In5Ga2N7 (I-4m2)

The starting structure is that of InN (F-43m), with 2/7 of the In replaced by Ga in one ordered arrangement.

How was it computed?
r2SCAN: meta-GGA DFT (our DFT code), gave the structure
PBEsol: plane-wave DFT (our DFT code), relaxed for itself
PET-OMat-S: machine-learned potential, relaxed for itself

Computing times, on virtual CPUs of a shared AMD EPYC server
Method | k-points | One run
r2SCAN (our DFT code) | 7×7×7 | 2.2 min on 1 CPU
r2SCAN (VASP) | 7×7×7 | not given
PBEsol (our DFT code) | 7×7×7 | 70 s on 1 CPU
r2SCAN+rVV10 (our DFT code) | 7×7×7 | 79 s on 1 CPU
r2SCAN0 (our DFT code) | 4×4×4 | 3 min on 4 CPUs
HSE06 (our DFT code) | 4×4×4 | 2 min on 2 CPUs
PET-OMat-S | n/a | under 1 s on 1 CPU
One run is the wall time to compute the 14-atom cell from scratch, at fixed geometry with those k-points, plus any analysis of its bands, orbitals and charges, which differs between methods. Semilocal runs correct the energies, forces and stresses of r2SCAN0 (our DFT code) and HSE06 (our DFT code) for a coarse k-mesh, and a single run's time leaves them out.

The hardness isn't simulated, but is estimated as 0.151 times the shear modulus, by Teter's empirical rule. In tests on known covalent crystals, that was typically within 20% of the measured hardness, and at times 50% off. It leaves out the hardening of real samples by alloying, dopants and other defects.

What does the calculation predict?
Property | r2SCAN | PBEsol | PET-OMat-S
Formation energy (eV/atom) | −0.206 | −0.121 | −0.083
Bulk modulus (GPa) | n/a | 148 | 130
Vickers hardness estimate (GPa) | n/a | 9.5 | 9.6
Shear modulus (GPa) | n/a | 63 | 64

The tight-binding model GFN1-xTB disagrees on the Vickers hardness estimate, giving 5.2 GPa.

What is known of its stability?
At 0 K, PBEsol finds no imaginary vibration at the zone centre.

Where are the atoms?
data_In5Ga2N7
_symmetry_space_group_name_H-M 'I-4m2'
_symmetry_Int_Tables_number 119
_cell_length_a 3.422
_cell_length_b 3.422
_cell_length_c 34.188
_cell_angle_alpha 90
_cell_angle_beta 90
_cell_angle_gamma 90
loop_
_atom_site_label
_atom_site_fract_x
_atom_site_fract_y
_atom_site_fract_z
N1 0.5 0 0.038
N2 0 0.5 0.1141
N3 0.5 0 0.1903
N4 0 0.5 0.25
Ga1 0 0 0.2799
In1 0 0 0.4239
In2 0 0 0
In3 0 0 0.1521